Relaxed structures: InGa2AsSb2

In InGa2AsSb2, one As atom in 4 (next to 4 Ga) was replaced by Si, Ge or Se. All runs used one cell of 24 atoms, in which the atoms and the lattice relaxed.

InGa2AsSb2 (Pm), relaxed in SOGGA11 (VASP):
{"group": "Pm", "cell": {"a": 7.514, "b": 4.341, "c": 10.637, "beta": 90.16}, "sites": [["As", "1a", 0.3411, 0, 0.9246], ["As", "1b", 0.4891, 0.5, 0.2299], ["Ga", "1a", 0.0186, 0, 0.9827], ["Ga", "1a", 0.343, 0, 0.693], ["Ga", "1b", 0.4835, 0.5, 0.9986], ["Ga", "1b", 0.829, 0.5, 0.6684], ["In", "1a", 0.6502, 0, 0.3144], ["In", "1b", 0.1781, 0.5, 0.3441], ["Sb", "1a", 0.0042, 0, 0.2325], ["Sb", "1a", 0.6621, 0, 0.5837], ["Sb", "1b", 0.1733, 0.5, 0.6105], ["Sb", "1b", 0.8279, 0.5, 0.9176]]}

InGa2AsSb2 (Pm), relaxed in HSE06 (our DFT code):
{"group": "Pm", "cell": {"a": 7.49, "b": 4.335, "c": 10.61, "beta": 90.08}, "sites": [["As", "1a", 0.3367, 0, 0.9229], ["As", "1b", 0.4964, 0.5, 0.2329], ["Ga", "1a", 0.0139, 0, 0.9898], ["Ga", "1a", 0.3351, 0, 0.6888], ["Ga", "1b", 0.4885, 0.5, 0.9999], ["Ga", "1b", 0.8303, 0.5, 0.6667], ["In", "1a", 0.6522, 0, 0.3204], ["In", "1b", 0.18, 0.5, 0.3363], ["Sb", "1a", 0.0029, 0, 0.2378], ["Sb", "1a", 0.6603, 0, 0.5874], ["Sb", "1b", 0.1719, 0.5, 0.6015], ["Sb", "1b", 0.8319, 0.5, 0.9157]]}

Si substituting for As (next to 4 Ga) in InGa2AsSb2 (Pm), 1 in 4, relaxed in r2SCAN (our DFT code):
24
Lattice="-7.5253 -4.2689 0.0133 7.5253 -4.2689 -0.0133 -0.0188 -4.2689 10.6566" pbc="T T T"
Ga 3.614 -6.331 0.036
Ga 3.614 -2.207 0.036
Ga -7.393 -4.269 0.156
Ga 0.204 -4.269 0.16
As -4.973 -4.269 0.821
Si 2.533 -4.269 0.833
Sb -1.297 -6.381 0.877
Sb -1.297 -2.156 0.877
Ga 2.541 -4.269 3.23
Ga -5.006 -4.269 3.295
Ga -1.268 -6.408 3.513
Ga -1.268 -2.13 3.513
Sb 1.287 -6.39 4.245
Sb -6.239 -6.417 4.258
Sb -2.573 -8.538 4.39
Sb -2.568 -4.269 4.39
In 1.38 -6.42 7.05
In -6.145 -6.386 7.063
In -2.638 -8.538 7.211
In 4.878 -8.538 7.217
Sb -0.032 -8.538 8.188
As -3.805 -6.413 8.219
As 3.72 -6.393 8.206
Sb -0.013 -4.269 8.164

Si substituting for As (next to 4 Ga) in InGa2AsSb2 (Pm), 1 in 4, relaxed in PBEsol (our DFT code):
24
Lattice="-7.4673 -4.2665 0.0113 7.4673 -4.2665 -0.0113 -0.0159 -4.2665 10.6111" pbc="T T T"
Ga 3.582 -6.331 0.037
Ga 3.582 -2.202 0.037
Ga -7.344 -4.266 0.157
Ga 0.191 -4.266 0.165
As -4.929 -4.266 0.812
Si 2.52 -4.267 0.826
Sb -1.288 -6.378 0.87
Sb -1.288 -2.155 0.87
Ga 2.52 -4.266 3.216
Ga -4.968 -4.266 3.28
Ga -1.261 -6.404 3.498
Ga -1.261 -2.129 3.498
Sb -6.184 -6.414 4.239
Sb 1.284 -6.386 4.227
Sb -2.551 -8.533 4.376
Sb -2.545 -4.266 4.378
In -6.105 -6.383 7.029
In 1.362 -6.417 7.018
In -2.615 -8.533 7.178
In 4.844 -8.533 7.188
Sb -0.002 -4.266 8.127
Sb -0.021 -8.533 8.154
As -3.769 -6.41 8.182
As 3.698 -6.389 8.171

Si substituting for As (next to 4 Ga) in InGa2AsSb2 (Pm), 1 in 4, relaxed in SOGGA11 (VASP):
24
Lattice="-7.5434 -4.2563 0.0178 7.5434 -4.2563 -0.0178 -0.0251 -4.2563 10.712" pbc="T T T"
Ga 3.57 -6.314 0.011
Ga 3.57 -2.198 0.011
Ga -7.387 -4.256 0.221
Ga 0.229 -4.256 0.286
Sb -1.351 -6.366 0.835
As -4.958 -4.256 0.817
Sb -1.351 -2.146 0.835
Si 2.577 -4.256 0.87
Ga -4.968 -4.256 3.287
Ga 2.635 -4.256 3.265
Ga -1.295 -6.384 3.484
Ga -1.295 -2.128 3.484
Sb -6.26 -6.401 4.189
Sb 1.283 -6.368 4.172
Sb -2.531 -8.513 4.481
Sb -2.565 -4.256 4.459
In -6.191 -6.359 7.012
In 1.352 -6.41 6.994
In -2.606 -8.513 7.327
In 4.878 -8.513 7.314
Sb 0.014 -8.513 8.336
As -3.875 -6.405 8.27
As 3.669 -6.364 8.252
Sb -0.002 -4.256 8.252

Si substituting for As (next to 4 Ga) in InGa2AsSb2 (Pm), 1 in 4, relaxed in HSE06 (our DFT code):
24
Lattice="-7.5061 -4.3021 0.0148 7.5061 -4.3021 -0.0148 -0.021 -4.3021 10.6411" pbc="T T T"
Ga 3.606 -6.385 0.035
Ga 3.606 -2.219 0.035
Ga -7.388 -4.302 0.16
Ga 0.183 -4.302 0.163
As -4.959 -4.302 0.815
Si 2.529 -4.302 0.824
Sb -1.286 -6.433 0.871
Sb -1.286 -2.171 0.871
Ga 2.517 -4.302 3.237
Ga -5.001 -4.302 3.299
Ga -1.271 -6.458 3.515
Ga -1.271 -2.146 3.515
Sb 1.286 -6.443 4.246
Sb -6.22 -6.464 4.261
Sb -2.564 -8.604 4.383
Sb -2.556 -4.302 4.383
In 1.361 -6.467 7.053
In -6.146 -6.44 7.068
In -2.628 -8.604 7.205
In 4.872 -8.604 7.205
Sb -0.004 -4.302 8.14
Sb -0.02 -8.604 8.161
As -3.787 -6.462 8.192
As 3.719 -6.445 8.177

Ge substituting for As (next to 4 Ga) in InGa2AsSb2 (Pm), 1 in 4, relaxed in r2SCAN (our DFT code):
24
Lattice="-7.483 -4.3124 0.0015 7.483 -4.3124 -0.0015 -0.0022 -4.3124 10.665" pbc="T T T"
Ga 3.599 -6.424 0.026
Ga 3.599 -2.201 0.026
Ga -7.367 -4.312 0.136
Ga 0.152 -4.312 0.143
As -4.946 -4.312 0.814
Ge 2.527 -4.312 0.836
Sb -1.28 -6.454 0.881
Sb -1.28 -2.171 0.881
Ga -4.977 -4.312 3.291
Ga 2.518 -4.312 3.266
Ga -1.262 -6.47 3.517
Ga -1.262 -2.154 3.517
Sb -6.191 -6.474 4.261
Sb 1.292 -6.463 4.26
Sb -2.542 -8.625 4.393
Sb -2.542 -4.312 4.394
In -6.116 -6.454 7.071
In 1.367 -6.484 7.069
In -2.609 -8.625 7.209
In 4.869 -8.625 7.236
Sb -0.002 -8.625 8.182
As -3.759 -6.481 8.21
As 3.724 -6.456 8.209
Sb 0.019 -4.312 8.16

Ge substituting for As (next to 4 Ga) in InGa2AsSb2 (Pm), 1 in 4, relaxed in PBEsol (our DFT code):
24
Lattice="-7.451 -4.2947 0.0019 7.451 -4.2947 -0.0019 -0.0027 -4.2947 10.6223" pbc="T T T"
Ga 3.584 -6.401 0.027
Ga 3.584 -2.189 0.027
Ga -7.337 -4.295 0.14
Ga 0.151 -4.295 0.15
As -4.921 -4.295 0.809
Ge 2.521 -4.295 0.829
Sb -1.278 -6.426 0.874
Sb -1.278 -2.163 0.874
Ga -4.956 -4.295 3.28
Ga 2.507 -4.295 3.254
Ga -1.258 -6.444 3.504
Ga -1.258 -2.146 3.504
Sb -6.164 -6.449 4.245
Sb 1.287 -6.435 4.244
Sb -2.533 -8.589 4.375
Sb -2.532 -4.295 4.38
In 1.36 -6.459 7.038
In -6.091 -6.425 7.04
In -2.597 -8.589 7.173
In 4.848 -8.589 7.205
Sb 0.02 -4.295 8.128
Sb -0.004 -8.589 8.153
As -3.741 -6.456 8.177
As 3.71 -6.429 8.175

Ge substituting for As (next to 4 Ga) in InGa2AsSb2 (Pm), 1 in 4, relaxed in SOGGA11 (VASP):
24
Lattice="-7.5501 -4.2695 0.0146 7.5501 -4.2695 -0.0146 -0.0209 -4.2695 10.7255" pbc="T T T"
Ga 3.588 -6.364 0.004
Ga 3.588 -2.175 0.004
Ga -7.406 -4.27 0.211
Ga 0.183 -4.27 0.264
As -4.974 -4.27 0.817
Ge 2.572 -4.27 0.847
Sb -1.353 -6.391 0.857
Sb -1.353 -2.148 0.857
Ga -4.979 -4.27 3.288
Ga 2.629 -4.27 3.278
Ga -1.288 -6.396 3.511
Ga -1.288 -2.143 3.511
Sb -6.257 -6.419 4.208
Sb 1.293 -6.39 4.194
Sb -2.53 -8.539 4.462
Sb -2.574 -4.27 4.465
In -6.183 -6.376 7.034
In 1.367 -6.432 7.02
In -2.607 -8.539 7.297
In 4.888 -8.539 7.325
Sb 0.003 -8.539 8.33
As -3.855 -6.432 8.274
As 3.695 -6.377 8.259
Sb 0.005 -4.27 8.257

Ge substituting for As (next to 4 Ga) in InGa2AsSb2 (Pm), 1 in 4, relaxed in HSE06 (our DFT code):
24
Lattice="-7.5142 -4.3148 0.0117 7.5142 -4.3148 -0.0117 -0.0168 -4.3148 10.6511" pbc="T T T"
Ga 3.622 -6.43 0.024
Ga 3.622 -2.199 0.024
Ga -7.399 -4.315 0.149
Ga 0.152 -4.315 0.154
As -4.97 -4.315 0.816
Ge 2.536 -4.315 0.823
Sb -1.287 -6.456 0.874
Sb -1.287 -2.174 0.874
Ga -5.004 -4.315 3.304
Ga 2.519 -4.315 3.276
Ga -1.27 -6.475 3.521
Ga -1.27 -2.155 3.521
Sb -6.227 -6.477 4.269
Sb 1.287 -6.468 4.257
Sb -2.558 -8.63 4.384
Sb -2.557 -4.315 4.386
In -6.152 -6.457 7.08
In 1.362 -6.487 7.068
In -2.623 -8.63 7.204
In 4.882 -8.63 7.216
Sb 0.002 -4.315 8.142
Sb -0.017 -8.63 8.164
As -3.784 -6.484 8.189
As 3.73 -6.46 8.177

Se substituting for As (next to 4 Ga) in InGa2AsSb2 (Pm), 1 in 4, relaxed in r2SCAN (our DFT code):
24
Lattice="-7.5427 -4.3762 -0.0133 7.5427 -4.3762 0.0133 0.0188 -4.3762 10.6242" pbc="T T T"
Ga -3.835 -6.466 0.001
Ga -3.835 -2.286 0.001
Ga -7.439 -4.376 0.092
Ga 0.039 -4.376 0.087
As -5.019 -4.376 0.814
Se 2.54 -4.376 0.832
Sb -1.267 -6.568 0.89
Sb -1.267 -2.184 0.89
Ga -4.998 -4.376 3.294
Ga 2.532 -4.376 3.373
Ga -1.278 -6.552 3.532
Ga -1.278 -2.2 3.532
Sb -6.248 -6.554 4.206
Sb 1.294 -6.575 4.22
Sb -2.541 -8.752 4.355
Sb -2.559 -4.376 4.381
In -6.155 -6.575 7.039
In 1.388 -6.553 7.052
In -2.609 -8.752 7.215
In 4.928 -8.752 7.243
Sb 0.049 -8.752 8.08
Sb 0.034 -4.376 8.096
As -3.78 -6.568 8.155
As 3.763 -6.561 8.169

Se substituting for As (next to 4 Ga) in InGa2AsSb2 (Pm), 1 in 4, relaxed in PBEsol (our DFT code):
24
Lattice="-7.5122 -4.3579 -0.015 7.5122 -4.3579 0.015 0.0211 -4.3579 10.5771" pbc="T T T"
Ga -3.821 -6.444 0.002
Ga -3.821 -2.272 0.002
Ga -7.408 -4.358 0.094
Ga 0.044 -4.358 0.088
As -4.997 -4.358 0.81
Se 2.536 -4.358 0.822
Sb -1.264 -6.542 0.887
Sb -1.264 -2.173 0.887
Ga -4.976 -4.358 3.281
Ga 2.525 -4.358 3.357
Ga -1.275 -6.525 3.522
Ga 6.237 -6.549 3.537
Sb -6.223 -6.526 4.182
Sb 1.289 -6.547 4.197
Sb -2.53 -8.716 4.345
Sb -2.55 -4.358 4.366
In -6.129 -6.55 6.998
In 1.383 -6.523 7.013
In -2.597 -8.716 7.189
In 4.911 -8.716 7.212
Sb 0.054 -8.716 8.039
As -3.765 -6.539 8.115
As 3.747 -6.535 8.13
Sb 0.035 -4.358 8.06

Se substituting for As (next to 4 Ga) in InGa2AsSb2 (Pm), 1 in 4, relaxed in SOGGA11 (VASP):
24
Lattice="-7.4951 -4.4309 -0.0412 7.4951 -4.4309 0.0412 0.0582 -4.4309 10.5337" pbc="T T T"
Ga -3.89 -6.526 0.017
Ga -3.89 -2.336 0.017
Ga 0.107 -4.431 0.13
Ga 0.067 -8.862 0.214
As -4.995 -4.431 0.776
Se 2.622 -4.431 0.755
Sb -1.299 -6.615 0.854
Sb -1.299 -2.247 0.854
Ga -4.908 -4.431 3.23
Ga 2.564 -4.431 3.274
Ga 6.211 -6.656 3.543
Ga -1.284 -6.637 3.502
Sb -6.176 -6.642 4.036
Sb 1.319 -6.65 4.077
Sb -2.504 -8.862 4.356
Sb -2.507 -4.431 4.385
In -6.09 -6.695 6.876
In 1.405 -6.597 6.917
In -2.553 -8.862 7.248
In 4.905 -8.862 7.286
Sb 0.153 -8.862 8.007
As -3.749 -6.657 8.096
As 3.746 -6.636 8.137
Sb 0.082 -4.431 8.091

Se substituting for As (next to 4 Ga) in InGa2AsSb2 (Pm), 1 in 4, relaxed in HSE06 (our DFT code):
24
Lattice="-7.5437 -4.3936 -0.0004 7.5437 -4.3936 0.0004 0.0006 -4.3936 10.5949" pbc="T T T"
Ga -3.847 -6.497 0.027
Ga -3.847 -2.29 0.027
Ga -7.445 -4.394 0.102
Ga 0.033 -4.394 0.097
As -5.022 -4.394 0.815
Se 2.537 -4.394 0.814
Sb -1.265 -6.593 0.879
Sb -1.265 -2.194 0.879
Ga -5.004 -4.394 3.297
Ga 2.522 -4.394 3.36
Ga -1.282 -6.579 3.52
Ga -1.282 -2.208 3.52
Sb -6.251 -6.579 4.214
Sb 1.293 -6.602 4.214
Sb -2.542 -8.787 4.342
Sb -2.557 -4.394 4.37
In -6.171 -6.6 7.041
In 1.372 -6.581 7.041
In -2.625 -8.787 7.199
In 4.912 -8.787 7.215
Sb 0.036 -8.787 8.054
As -3.789 -6.596 8.133
As 3.755 -6.585 8.133
Sb 0.021 -4.394 8.062
